Relaxed structures from a DFT study of H on As's site in InAs (F-43m)

They can include metastable forms and reference structures, such as a clean host or a free molecule. Learned potentials proposed many of the starting structures, and made any amorphous part.

A periodic cell (As63HIn64), relaxed in r2SCAN+rVV10:
128
Lattice="-12.1647 0 12.1647 0 12.1647 12.1647 -12.1647 12.1647 0" pbc="T T T"
In -9.132 6.098 3.038
In -12.155 9.175 3.047
In -15.193 12.155 3.049
As -13.603 13.653 4.522
As -4.543 4.537 4.556
As -7.612 7.616 4.561
As -10.64 10.709 4.554
In -3.051 9.091 6.048
In -15.147 15.187 6.038
In -12.171 6.1 6.078
In -6.071 6.085 6.056
In -15.206 9.13 6.113
In -9.137 9.155 6.062
In -12.196 12.119 6.136
In -18.249 12.164 6.089
In -6.097 12.15 6.088
In -12.152 18.218 6.077
As -7.596 4.561 7.59
As -10.652 7.618 7.602
As -4.565 7.592 7.598
As -7.615 10.637 7.616
As -16.691 13.673 7.59
As -10.634 13.693 7.593
As -13.677 16.709 7.605
As -13.705 10.618 7.682
In -3.117 12.126 9.049
In -6.057 3.042 9.093
In -9.13 6.081 9.1
In -3.041 6.071 9.114
In -6.103 9.098 9.123
In -0.017 9.128 9.121
In -9.13 12.177 9.13
In -12.146 15.199 9.13
In -15.204 6.085 9.162
In -18.251 9.137 9.165
In -12.165 9.094 9.18
In -15.222 12.164 9.179
In -6.058 15.217 9.175
In -9.121 18.294 9.182
As -10.703 4.553 10.623
As -4.587 10.625 10.637
As -19.746 13.63 10.627
As -16.728 16.718 10.648
As -13.693 19.759 10.64
As -13.672 7.564 10.713
As -7.619 7.578 10.654
As -16.747 10.649 10.711
As -10.638 10.645 10.662
As -13.677 13.693 10.664
As -7.602 13.684 10.662
As -10.645 16.735 10.663
In -8.907 3.25 11.957
In -15.14 3.065 12.208
In -18.238 6.115 12.197
In -15.215 9.101 12.203
In -9.123 9.118 12.179
In -3.038 9.131 12.154
In -21.291 9.225 12.226
In -12.164 12.161 12.184
In -6.073 12.167 12.175
In -15.195 15.215 12.179
In -9.117 15.216 12.18
In -18.235 18.25 12.17
In -12.158 18.267 12.178
In -12.195 6.013 12.263
In -18.276 12.144 12.26
H -23.637 13.542 12.998
As -10.638 7.588 13.696
As -13.683 10.638 13.702
As -7.597 10.639 13.694
As -16.715 13.695 13.703
As -10.641 13.688 13.695
As -4.538 13.684 13.684
As -13.682 16.743 13.698
As -7.598 16.736 13.699
As -16.722 19.775 13.689
As -10.644 19.8 13.692
As -13.675 22.834 13.655
As -13.467 4.325 13.829
As -16.719 7.598 13.754
As -19.958 10.859 13.815
As -19.749 16.731 13.758
In -23.839 14.739 15.142
In -15.117 5.976 15.187
In -12.158 9.113 15.213
In -18.331 9.205 15.19
In -15.202 12.163 15.22
In -9.123 12.16 15.21
In -21.617 12.624 15.236
In -12.164 15.211 15.211
In -6.073 15.193 15.197
In -15.193 18.271 15.22
In -18.244 21.29 15.22
In -18.214 15.185 15.269
In -21.313 18.256 15.265
As -13.671 7.567 16.715
As -16.739 10.643 16.724
As -10.638 10.635 16.732
As -13.687 13.694 16.733
As -7.6 13.683 16.727
As -22.805 16.675 16.724
As -10.649 16.74 16.728
As -16.714 16.761 16.748
As -13.678 19.807 16.73
As -16.721 22.807 16.742
As -19.757 13.714 16.786
As -19.756 19.772 16.75
In -12.176 12.152 18.236
In -9.123 15.211 18.231
In -15.207 15.215 18.257
In -21.235 15.273 18.307
In -18.237 18.264 18.288
In -21.286 21.288 18.267
As -13.704 10.621 19.737
As -16.764 13.704 19.748
As -10.65 13.685 19.743
As -13.692 16.751 19.77
As -22.811 19.764 19.778
As -16.721 19.784 19.812
As -19.766 22.814 19.788
As -19.738 16.777 19.855
In -9.171 12.15 21.274
In -12.207 15.166 21.252
As -13.813 13.684 22.696
As -22.853 22.836 22.824
As -16.706 16.739 22.87
As -19.781 19.828 22.881
In -12.271 12.246 24.228

A periodic cell (As63HIn64, charge +1, atomic moments summing to 0.5 μB), relaxed in r2SCAN+rVV10:
128
Lattice="-12.1647 0 12.1647 0 12.1647 12.1647 -12.1647 12.1647 0" pbc="T T T"
In -9.123 6.082 3.039
In -12.127 9.168 3.042
In -3.061 6.088 3.052
In -6.102 9.133 3.058
In -0.213 3.263 3.318
As -10.593 10.691 4.537
As -4.562 4.552 4.571
As -7.603 7.594 4.57
As -13.699 13.628 4.612
In -12.15 6.104 6.063
In -6.087 6.076 6.095
In -15.188 9.129 6.074
In -9.11 9.127 6.088
In -3.043 9.105 6.079
In -12.109 12.133 6.111
In -6.062 12.138 6.113
In -15.236 15.211 6.127
In -9.078 15.18 6.138
In -12.173 18.266 6.125
As -7.609 4.542 7.609
As -10.631 7.591 7.616
As -4.564 7.593 7.611
As -13.67 10.639 7.607
As -7.594 10.629 7.628
As -16.747 13.666 7.632
As -10.636 13.687 7.63
As -13.69 16.724 7.623
In -9.118 6.049 9.145
In -15.198 6.085 9.11
In -18.235 9.123 9.117
In -12.155 9.111 9.127
In -6.084 9.096 9.146
In -0.017 9.123 9.125
In -3.057 12.137 9.107
In -15.188 12.158 9.129
In -9.113 12.158 9.14
In -12.161 15.21 9.143
In -15.223 18.244 9.144
In -9.113 18.255 9.142
In -6.114 3.038 9.155
As -13.675 7.587 10.647
As -16.705 10.629 10.641
As -10.644 10.639 10.647
As -7.596 13.69 10.647
As -10.659 4.506 10.673
As -7.614 7.575 10.668
As -4.56 10.634 10.655
As -19.78 13.605 10.661
As -13.681 13.684 10.651
As -16.738 16.705 10.662
As -10.636 16.733 10.65
As -13.683 19.764 10.653
In -12.069 0.131 12.048
In -3.071 15.184 12.149
In -18.245 6.088 12.166
In -12.138 6.088 12.162
In -21.269 9.13 12.183
In -15.192 9.109 12.168
In -9.124 9.126 12.169
In -18.221 12.12 12.185
In -12.159 12.161 12.169
In -6.088 12.16 12.162
In -21.401 15.021 12.157
In -15.203 15.193 12.18
In -9.121 15.205 12.168
In -18.282 18.196 12.182
In -12.154 18.25 12.174
In -15.154 21.331 12.172
H -22.952 13.654 12.64
As -13.56 22.918 13.649
As -13.687 4.549 13.654
As -16.733 7.611 13.692
As -10.643 7.606 13.692
As -13.685 10.64 13.685
As -7.599 10.64 13.688
As -19.794 10.679 13.711
As -16.731 13.682 13.695
As -10.642 13.685 13.686
As -4.575 13.688 13.688
As -19.86 16.6 13.68
As -13.681 16.728 13.684
As -7.6 16.732 13.682
As -16.715 19.766 13.668
As -10.638 19.778 13.69
In -9.108 6.08 15.177
In -12.168 9.128 15.21
In -15.206 12.16 15.207
In -9.123 12.163 15.201
In -3.03 12.162 15.158
In -21.311 12.332 15.16
In -18.234 15.208 15.231
In -12.164 15.206 15.205
In -6.095 15.211 15.208
In -15.185 18.267 15.2
In -18.23 21.284 15.194
As -13.678 7.586 16.726
As -16.721 10.635 16.731
As -10.642 10.641 16.725
As -13.682 13.68 16.723
As -7.603 13.684 16.725
As -16.706 16.746 16.719
As -10.64 16.726 16.724
As -19.752 19.752 16.707
As -13.66 19.803 16.705
As -16.695 22.811 16.7
As -19.723 13.694 16.772
As -22.742 16.743 16.782
In -9.115 9.11 18.222
In -12.162 12.164 18.245
In -6.064 12.162 18.217
In -15.203 15.202 18.237
In -9.134 15.194 18.244
In -18.23 18.249 18.244
As -13.686 16.75 19.734
As -19.739 22.789 19.728
As -13.686 10.633 19.757
As -16.718 13.69 19.772
As -10.647 13.681 19.773
As -19.747 16.747 19.787
As -22.791 19.779 19.781
As -16.712 19.778 19.758
In -21.275 24.288 21.239
In -18.235 15.207 21.296
In -12.189 15.224 21.253
As -13.719 13.707 22.76
As -16.719 16.743 22.808
As -19.756 19.783 22.815
As -22.781 22.798 22.795

A periodic cell (As63HIn64, charge +2), relaxed in r2SCAN+rVV10:
128
Lattice="-12.1647 0 12.1647 0 12.1647 12.1647 -12.1647 12.1647 0" pbc="T T T"
In -3.044 0.046 3.042
In -3.03 6.07 3.056
In -6.05 9.066 3.058
In -8.815 11.862 3.351
As -13.56 13.72 4.441
As -4.553 4.54 4.553
As -7.597 7.57 4.569
As -10.684 10.598 4.598
In -15.161 15.195 6.039
In -6.078 0.018 6.089
In -6.072 6.047 6.094
In -0.018 6.076 6.071
In -15.202 9.145 6.084
In -9.106 9.066 6.12
In -3.05 9.102 6.082
In -6.058 12.142 6.107
In -12.163 12.208 6.09
In -9.138 15.223 6.129
As -7.613 4.54 7.613
As -10.657 7.581 7.626
As -4.564 7.583 7.601
As -7.604 10.633 7.606
As -13.684 10.677 7.588
As -16.728 13.709 7.607
As -10.634 13.682 7.623
As -13.677 16.708 7.594
In -9.124 0.047 9.124
In -15.209 6.103 9.122
In -9.107 6.071 9.137
In -18.249 9.145 9.129
In -6.081 9.104 9.117
In -0.027 9.071 9.082
In -12.163 9.156 9.11
In -3.074 12.142 9.09
In -15.21 12.182 9.122
In -9.116 12.153 9.137
In -12.167 15.203 9.133
In -6.09 15.207 9.131
In -15.222 18.214 9.11
In -9.125 18.246 9.133
In -18.296 15.196 9.174
As -13.709 7.656 10.622
As -10.642 10.646 10.649
As -4.569 10.635 10.641
As -16.745 10.678 10.647
As -13.684 13.684 10.648
As -7.602 13.685 10.643
As -10.639 16.718 10.642
As -13.698 19.739 10.634
As -10.684 4.575 10.657
As -7.609 7.606 10.651
As -16.737 16.707 10.654
As -19.895 13.723 10.776
In -0.312 11.861 11.855
In -12.193 6.149 12.135
In -6.093 6.075 12.149
In -3.081 9.072 12.143
In -12.183 18.213 12.15
In -9.129 9.127 12.172
In -15.222 9.157 12.167
In -18.245 12.21 12.167
In -12.164 12.167 12.166
In -6.097 12.153 12.157
In -15.199 15.202 12.166
In -9.129 15.195 12.166
In -3.085 15.216 12.178
In -6.092 18.241 12.164
In -9.148 21.227 12.183
In -9.26 3.135 12.312
As -13.676 4.574 13.64
As -19.737 10.598 13.645
As -16.707 7.58 13.672
As -10.642 7.601 13.688
As -13.682 10.646 13.688
As -7.606 10.646 13.686
As -16.711 13.682 13.698
As -10.645 13.681 13.686
As -4.58 13.679 13.677
H -22.797 14.657 13.691
As -19.773 16.747 13.733
As -13.69 16.717 13.693
As -7.602 16.715 13.678
As -16.747 19.75 13.701
As -10.647 19.709 13.685
As -13.72 22.763 13.726
In -12.034 3.143 15.083
In -9.085 6.157 15.242
In -12.159 9.127 15.201
In -6.063 9.163 15.209
In -15.196 12.153 15.214
In -9.125 12.167 15.205
In -18.202 15.225 15.195
In -12.165 15.194 15.203
In -6.093 15.201 15.206
In -15.197 18.246 15.208
In -9.114 18.209 15.218
In -12.145 21.226 15.187
As -13.681 7.604 16.718
As -16.727 10.632 16.724
As -10.645 10.647 16.724
As -13.689 13.684 16.729
As -7.605 13.683 16.726
As -22.76 16.748 16.721
As -16.721 16.743 16.743
As -10.653 16.715 16.729
As -13.689 19.774 16.735
As -16.704 22.844 16.731
As -19.734 13.74 16.762
As -19.737 19.828 16.759
In -12.174 12.154 18.234
In -15.198 15.207 18.242
In -9.125 15.201 18.239
In -12.165 18.242 18.242
In -9.123 9.162 18.267
In -18.239 18.272 18.257
As -22.797 19.75 19.747
As -13.692 10.634 19.758
As -16.731 13.701 19.764
As -10.655 13.68 19.752
As -19.755 16.743 19.773
As -13.697 16.738 19.768
As -16.723 19.795 19.773
As -19.766 22.844 19.792
In -12.148 15.221 21.25
As -13.724 13.735 22.769
As -16.729 16.738 22.797
As -19.764 19.774 22.805
As -22.774 22.762 22.772

A periodic cell (As63HIn64, charge +1, atomic moments summing to 0.5 μB), relaxed in r2SCAN+rVV10:
128
Lattice="-12.1647 0 12.1647 0 12.1647 12.1647 -12.1647 12.1647 0" pbc="T T T"
In -6.08 6.086 0.006
In -6.097 3.047 3.049
In -9.121 6.084 3.044
In -12.134 9.161 3.036
In -3.055 6.086 3.056
In -6.097 9.135 3.058
In -0.203 3.24 3.334
As -4.562 4.549 4.573
As -7.599 7.592 4.573
As -10.615 10.642 4.583
As -13.718 13.62 4.63
In -12.154 6.104 6.051
In -6.083 6.072 6.098
In -15.186 9.124 6.077
In -9.101 9.114 6.107
In -3.046 9.107 6.093
In -12.12 12.131 6.132
In -6.066 12.139 6.111
In -15.236 15.204 6.135
In -9.078 15.179 6.144
In -12.169 18.269 6.131
As -7.609 4.542 7.604
As -10.643 7.592 7.611
As -4.563 7.59 7.619
As -13.684 10.633 7.622
As -7.589 10.631 7.636
As -16.748 13.662 7.632
As -10.637 13.688 7.639
As -13.688 16.725 7.632
In -15.197 6.083 9.113
In -9.113 6.073 9.123
In -18.23 9.119 9.118
In -12.154 9.116 9.137
In -0.012 9.126 9.137
In -3.042 12.143 9.118
In -15.194 12.162 9.142
In -9.112 12.16 9.145
In -18.265 15.198 9.147
In -6.07 15.21 9.138
In -9.112 18.256 9.145
In -6.074 9.1 9.156
In -12.16 15.211 9.153
In -15.219 18.244 9.156
As -10.691 4.567 10.611
As -13.685 7.595 10.647
As -16.718 10.634 10.649
As -19.762 13.612 10.635
As -7.608 7.581 10.666
As -10.64 10.641 10.654
As -4.552 10.643 10.661
As -13.677 13.682 10.66
As -7.597 13.691 10.651
As -16.735 16.706 10.667
As -10.632 16.732 10.656
As -13.677 19.764 10.664
In -12.024 0.133 12.039
In -9.261 2.901 12.038
In -12.146 6.109 12.171
In -21.252 9.127 12.196
In -15.198 9.118 12.173
In -9.118 9.126 12.168
In -18.233 12.125 12.196
In -12.159 12.16 12.176
In -6.09 12.16 12.165
In -15.199 15.196 12.181
In -9.12 15.205 12.173
In -3.071 15.19 12.166
In -18.297 18.182 12.191
In -12.149 18.248 12.18
In -15.152 21.333 12.183
H -22.845 13.735 12.529
As -13.548 22.93 13.639
As -13.676 4.552 13.67
As -16.731 7.609 13.693
As -10.642 7.614 13.697
As -13.683 10.641 13.69
As -7.599 10.638 13.69
As -19.809 10.691 13.74
As -16.724 13.675 13.693
As -10.641 13.685 13.688
As -4.58 13.685 13.691
As -19.885 16.58 13.652
As -13.678 16.725 13.686
As -7.602 16.73 13.686
As -16.722 19.761 13.656
As -10.633 19.775 13.69
In -9.11 6.068 15.164
In -12.171 9.129 15.218
In -15.203 12.16 15.213
In -9.124 12.162 15.202
In -3.031 12.155 15.161
In -21.385 12.28 15.209
In -18.256 15.19 15.21
In -12.162 15.205 15.205
In -15.195 18.261 15.192
In -18.233 21.275 15.193
As -13.68 7.594 16.736
As -16.718 10.637 16.736
As -10.64 10.642 16.724
As -13.677 13.679 16.72
As -7.606 13.679 16.724
As -16.729 16.734 16.694
As -10.64 16.723 16.72
As -19.755 19.738 16.701
As -13.671 19.793 16.693
As -16.7 22.799 16.702
As -19.751 13.678 16.755
As -22.744 16.753 16.792
In -9.115 9.103 18.214
In -12.163 12.162 18.242
In -6.064 12.158 18.218
In -15.213 15.205 18.215
In -9.13 15.197 18.241
In -18.23 18.243 18.243
As -13.702 16.753 19.71
As -19.738 22.776 19.721
As -13.68 10.638 19.762
As -16.711 13.697 19.774
As -10.645 13.678 19.764
As -19.746 16.745 19.79
As -22.789 19.786 19.788
As -16.712 19.768 19.756
In -12.195 15.233 21.22
In -21.261 24.293 21.227
As -13.694 13.728 22.776
As -16.716 16.739 22.812
As -19.752 19.78 22.815
As -22.753 22.794 22.792

A periodic cell (As63HIn64, charge +2), relaxed in r2SCAN+rVV10:
128
Lattice="-12.1647 0 12.1647 0 12.1647 12.1647 -12.1647 12.1647 0" pbc="T T T"
In -3.071 3.084 0.033
In -6.087 6.085 0.002
In -6.084 3.043 3.04
In -9.106 6.059 3.05
In -3.052 0.047 3.057
In -3.031 6.076 3.061
In -6.05 9.088 3.055
In -8.841 11.906 3.329
As -13.606 13.723 4.483
As -4.562 4.556 4.56
As -7.599 7.593 4.566
As -10.686 10.62 4.591
In -3.002 3.048 6.043
In -6.08 0.01 6.075
In -6.075 6.071 6.09
In -0.023 6.077 6.073
In -15.202 9.142 6.08
In -9.106 9.095 6.111
In -3.05 9.117 6.088
In -12.18 12.212 6.094
In -6.061 12.153 6.114
In -9.157 15.251 6.115
As -7.608 4.554 7.607
As -10.659 7.599 7.608
As -4.564 7.597 7.606
As -7.603 10.643 7.613
As -13.68 10.661 7.593
As -16.704 13.69 7.581
As -10.635 13.689 7.613
As -13.685 16.72 7.605
In -6.07 3.042 9.11
In -15.209 6.1 9.123
In -9.113 6.096 9.115
In -3.052 6.07 9.117
In -18.244 9.135 9.121
In -12.162 9.149 9.121
In -6.081 9.112 9.124
In -0.018 9.085 9.089
In -15.199 12.175 9.121
In -9.12 12.167 9.135
In -3.073 12.153 9.101
In -12.164 15.208 9.126
In -6.091 15.212 9.134
In -9.126 18.25 9.129
As -10.71 4.592 10.632
As -13.694 7.631 10.631
As -4.569 10.643 10.646
As -16.725 10.655 10.638
As -10.642 10.652 10.648
As -13.679 13.686 10.643
As -7.603 13.69 10.646
As -10.638 16.722 10.64
As -13.691 19.756 10.641
As -7.608 7.605 10.652
As -19.786 13.655 10.662
As -16.733 16.718 10.651
In -0.287 11.906 11.884
In -8.967 3.27 12.009
In -12.174 18.223 12.148
In -12.206 6.131 12.185
In -6.075 6.095 12.157
In -15.208 9.14 12.167
In -9.124 9.136 12.167
In -3.069 9.094 12.15
In -18.2 12.184 12.176
In -12.163 12.169 12.168
In -6.093 12.165 12.162
In -15.188 15.212 12.155
In -9.126 15.204 12.167
In -9.138 21.235 12.176
As -19.743 10.619 13.643
As -13.663 4.557 13.7
As -16.708 7.589 13.679
As -10.642 7.615 13.684
As -13.681 10.646 13.685
As -7.605 10.651 13.685
As -16.69 13.685 13.69
As -10.643 13.685 13.684
As -4.57 13.688 13.676
As -13.683 16.724 13.689
As -7.598 16.722 13.68
As -10.639 19.721 13.681
As -16.732 19.762 13.704
As -13.712 22.783 13.731
As -19.756 16.756 13.755
H -23.056 14.287 13.945
In -24.196 15.178 15.076
In -9.144 6.133 15.249
In -12.165 9.129 15.206
In -6.08 9.149 15.206
In -15.187 12.151 15.217
In -9.126 12.169 15.204
In -18.189 15.201 15.2
In -12.159 15.2 15.2
In -15.191 18.245 15.207
In -12.139 21.238 15.184
As -13.687 7.615 16.727
As -16.728 10.646 16.729
As -10.643 10.646 16.722
As -13.684 13.69 16.726
As -7.6 13.685 16.72
As -22.823 16.725 16.708
As -16.721 16.742 16.736
As -10.647 16.724 16.723
As -19.753 19.796 16.738
As -13.684 19.779 16.728
As -16.715 22.826 16.724
As -19.739 13.751 16.77
In -9.127 9.14 18.25
In -12.176 12.151 18.227
In -15.197 15.21 18.24
In -9.113 15.212 18.227
In -12.162 18.246 18.235
In -18.245 18.265 18.253
As -10.649 13.685 19.73
As -22.803 19.754 19.75
As -13.69 10.645 19.767
As -16.727 13.709 19.769
As -19.758 16.742 19.773
As -13.692 16.742 19.764
As -16.721 19.786 19.765
As -19.761 22.819 19.767
In -9.136 12.183 21.24
In -12.155 15.2 21.231
As -13.727 13.749 22.779
As -16.729 16.742 22.801
As -19.761 19.775 22.803
As -22.77 22.782 22.782

A periodic cell (As63HIn64, charge +2), relaxed in r2SCAN+rVV10:
128
Lattice="-12.1647 0 12.1647 0 12.1647 12.1647 -12.1647 12.1647 0" pbc="T T T"
In -3.065 6.109 3.049
In -9.116 6.061 3.053
In -6.06 9.104 3.05
In -0.215 3.291 3.253
In -8.85 11.929 3.294
As -4.56 4.555 4.554
As -7.603 7.599 4.558
As -10.683 10.625 4.577
As -13.687 13.638 4.56
In -3.067 3.039 6.102
In -6.079 6.079 6.082
In -0.014 6.109 6.1
In -15.208 9.125 6.084
In -9.117 9.085 6.114
In -3.048 9.12 6.082
In -12.15 12.175 6.136
In -6.056 12.155 6.108
In -9.136 15.2 6.143
As -7.604 4.557 7.593
As -10.65 7.577 7.625
As -4.562 7.6 7.598
As -13.687 10.641 7.604
As -7.606 10.644 7.602
As -16.747 13.675 7.62
As -10.641 13.684 7.642
As -13.682 16.717 7.595
In -9.099 0.036 9.093
In -12.132 3.077 9.094
In -6.105 3.053 9.14
In -15.203 6.092 9.119
In -9.106 6.06 9.139
In -3.048 6.075 9.111
In -18.247 9.135 9.122
In -12.161 9.126 9.126
In -6.083 9.114 9.116
In -0.017 9.102 9.093
In -9.115 12.148 9.146
In -15.201 12.166 9.127
In -3.071 12.154 9.092
In -12.178 15.213 9.143
In -6.094 15.211 9.134
In -9.125 18.245 9.137
As -13.689 7.61 10.641
As -7.605 7.606 10.644
As -16.724 10.646 10.643
As -10.647 10.64 10.65
As -4.565 10.643 10.642
As -13.687 13.683 10.649
As -7.606 13.688 10.647
As -16.722 16.72 10.641
As -10.642 16.724 10.647
As -13.687 19.76 10.638
As -10.622 4.53 10.677
As -19.811 13.706 10.682
In -0.257 11.927 11.892
In -12.132 6.112 12.131
In -6.104 6.058 12.143
In -3.081 9.079 12.149
In -18.219 12.204 12.135
In -15.196 9.139 12.164
In -9.125 9.123 12.164
In -6.106 12.147 12.155
In -12.161 12.168 12.165
In -15.203 15.205 12.162
In -9.131 15.199 12.169
In -3.101 15.198 12.175
In -12.182 18.225 12.155
In -6.099 18.244 12.162
In -9.147 21.241 12.182
In -21.393 15.113 12.265
H -22.451 14.101 13.321
As -13.707 4.593 13.627
As -19.74 10.628 13.631
As -16.729 7.606 13.659
As -10.648 7.611 13.689
As -7.61 10.639 13.687
As -13.681 10.651 13.684
As -16.718 13.685 13.69
As -10.645 13.684 13.685
As -4.6 13.682 13.68
As -19.805 16.693 13.662
As -13.689 16.721 13.687
As -7.608 16.723 13.68
As -16.752 19.739 13.689
As -10.648 19.728 13.686
As -13.708 22.784 13.717
In -9.092 6.112 15.174
In -12.164 9.138 15.203
In -6.087 9.126 15.201
In -15.194 12.167 15.205
In -9.126 12.168 15.2
In -3.096 12.171 15.187
In -18.217 15.243 15.171
In -12.161 15.204 15.2
In -6.105 15.211 15.214
In -15.201 18.243 15.203
In -12.155 21.236 15.19
As -13.683 7.61 16.719
As -16.723 10.65 16.722
As -10.644 10.65 16.721
As -13.681 13.689 16.721
As -7.609 13.682 16.726
As -16.723 16.735 16.732
As -10.649 16.722 16.727
As -22.754 16.757 16.747
As -19.764 19.774 16.73
As -13.69 19.77 16.73
As -16.728 22.804 16.727
As -19.73 13.749 16.756
In -9.125 9.136 18.235
In -12.166 12.167 18.233
In -6.089 12.164 18.239
In -15.195 15.206 18.235
In -9.125 15.205 18.24
In -12.164 18.244 18.241
In -18.242 18.258 18.245
As -13.686 10.649 19.758
As -16.73 13.714 19.768
As -10.651 13.685 19.756
As -19.761 16.741 19.771
As -13.692 16.733 19.763
As -22.788 19.768 19.766
As -16.729 19.775 19.771
As -19.768 22.809 19.764
As -13.717 13.746 22.768
As -16.73 16.741 22.802
As -19.768 19.781 22.806
As -22.764 22.789 22.776

A periodic cell (As26HIn27, charge +2), relaxed in r2SCAN+rVV10:
54
Lattice="9.1235 0 -9.1235 0 9.1235 -9.1235 9.1235 9.1235 0" pbc="T T T"
As 13.736 13.691 -16.627
As 16.728 16.691 -16.649
H 11.123 10.35 -16.301
In 12.084 9.267 -15.304
As 10.675 7.661 -13.726
As 7.613 10.588 -13.653
As 13.669 10.632 -13.705
As 16.75 13.699 -13.661
As 13.72 16.734 -13.654
As 10.742 13.696 -13.626
In 6.113 6.088 -12.137
In 9.176 9.103 -12.124
In 12.226 12.125 -12.106
In 6.101 12.17 -12.144
In 9.139 15.199 -12.14
As 10.624 4.57 -10.66
As 16.683 10.666 -10.693
As 7.631 7.597 -10.626
As 13.691 7.585 -10.625
As 4.6 10.581 -10.633
As 10.66 10.645 -10.621
As 7.623 13.674 -10.621
As 13.715 13.696 -10.623
As 10.727 16.696 -10.631
In 3.091 6.055 -9.056
In 9.155 6.108 -9.098
In 6.137 9.098 -9.073
In 12.171 9.116 -9.121
In 15.187 12.141 -9.101
In 9.148 12.163 -9.102
In 6.093 15.194 -9.112
As 7.593 4.572 -7.629
As 10.66 7.612 -7.588
As 4.542 7.652 -7.573
As 7.631 10.646 -7.588
As 13.669 10.64 -7.599
As 10.664 13.671 -7.586
In 3.06 3.048 -6.065
In 6.061 6.116 -6.054
In 12.181 6.141 -6.063
In 9.13 9.119 -6.076
In 15.175 9.147 -6.088
In 0.066 6.059 -6.042
In 6.143 12.127 -6.024
In 8.922 3.295 -5.808
As 7.632 7.586 -4.55
As 10.653 10.639 -4.576
As 4.579 4.55 -4.545
In 3.06 6.121 -3.076
In 6.041 9.082 -3.085
In 12.163 9.144 -3.072
In 9.148 12.145 -3.066
In 8.842 8.834 -0.28
In 3.314 3.281 -0.201

A periodic cell (As63HIn64), relaxed in r2SCAN+rVV10:
128
Lattice="-12.1647 0 12.1647 0 12.1647 12.1647 -12.1647 12.1647 0" pbc="T T T"
In -12.03 11.954 0.13
In -9.254 11.956 2.906
In -6.068 3.042 3.038
In -6.068 9.096 3.047
In -15.138 12.239 3.075
As -13.459 13.832 4.339
As -4.54 4.566 4.549
As -7.596 7.581 4.565
As -10.7 10.586 4.594
In -12.195 12.239 6.017
In -15.11 15.199 5.988
In -9.125 3.042 6.095
In -6.069 6.062 6.094
In -15.204 9.139 6.085
In -9.115 9.097 6.094
In -18.219 12.2 6.109
As -7.613 4.566 7.623
As -10.658 7.599 7.618
As -4.561 7.611 7.601
As -13.689 10.705 7.564
As -7.611 10.658 7.588
As -10.644 13.695 7.577
As -16.724 13.769 7.603
As -13.672 16.73 7.582
In -15.199 6.094 9.128
In -3.055 6.061 9.108
In -18.241 9.138 9.123
In -12.169 9.181 9.092
In -6.073 9.151 9.114
In -15.229 12.201 9.098
In -9.13 12.184 9.113
In -12.159 15.207 9.111
In -12.172 21.259 9.108
In -12.141 3.04 9.186
In -9.119 6.093 9.151
In -21.251 12.238 9.19
In -18.34 15.198 9.217
As -7.599 7.641 10.643
As -13.715 7.686 10.611
As -16.762 10.704 10.638
As -10.642 10.666 10.641
As -13.693 13.698 10.633
As -7.592 13.688 10.637
As -10.637 16.721 10.636
As -13.69 19.744 10.637
As -10.653 4.599 10.685
As -4.547 10.657 10.653
As -16.745 16.729 10.655
As -19.99 13.834 10.868
In -12.206 6.161 12.122
In -18.311 12.239 12.13
In -9.088 21.208 12.129
In -15.141 3.04 12.186
In -6.107 6.093 12.162
In -9.129 9.147 12.176
In -15.235 9.18 12.158
In -12.17 12.185 12.157
In -6.068 12.183 12.175
In -15.216 15.207 12.168
In -9.116 15.203 12.159
In -12.164 18.231 12.163
In -15.217 21.26 12.155
In -9.543 3.091 12.589
As -19.731 10.585 13.626
As -13.643 4.599 13.674
As -16.709 7.599 13.668
As -10.639 7.617 13.688
As -13.686 10.665 13.684
As -7.594 10.666 13.689
H -22.806 12.309 13.681
As -16.75 13.694 13.682
As -10.641 13.692 13.686
As -4.532 13.695 13.688
As -13.691 16.722 13.689
As -7.592 16.721 13.681
As -19.804 16.765 13.699
As -16.738 19.763 13.702
As -10.643 19.752 13.683
As -13.718 22.75 13.742
In -11.742 3.092 14.788
In -15.177 6.094 15.207
In -12.152 9.146 15.199
In -6.045 9.181 15.215
In -15.215 12.183 15.196
In -9.112 12.185 15.215
In -18.305 15.205 15.186
In -12.168 15.204 15.211
In -15.237 18.212 15.216
In -9.123 18.231 15.204
In -12.197 21.209 15.238
In -21.238 18.327 15.254
As -19.916 13.627 16.575
As -13.684 7.641 16.727
As -16.738 10.658 16.715
As -10.638 10.666 16.733
As -13.689 13.687 16.734
As -7.589 13.698 16.739
As -16.762 16.69 16.735
As -10.645 16.722 16.734
As -22.793 16.766 16.689
As -16.683 22.869 16.735
As -13.719 19.71 16.762
As -19.726 19.851 16.764
In -12.165 6.093 18.22
In -18.309 12.184 18.182
In -21.305 15.205 18.186
In -18.243 18.259 18.248
In -15.214 9.15 18.253
In -9.112 9.179 18.281
In -12.152 12.183 18.259
In -15.216 15.196 18.262
In -12.172 18.212 18.28
As -19.756 16.69 19.728
As -13.674 10.656 19.779
As -16.723 13.644 19.767
As -10.638 13.694 19.795
As -13.689 16.69 19.808
As -22.79 19.763 19.753
As -16.721 19.777 19.77
As -19.757 22.868 19.808
In -18.228 15.196 21.275
In -21.276 18.212 21.255
In -15.139 12.182 21.352
As -16.683 16.69 22.802
As -19.728 19.71 22.772
As -22.75 22.749 22.772
As -13.532 13.627 22.959
In -18.211 18.212 24.32
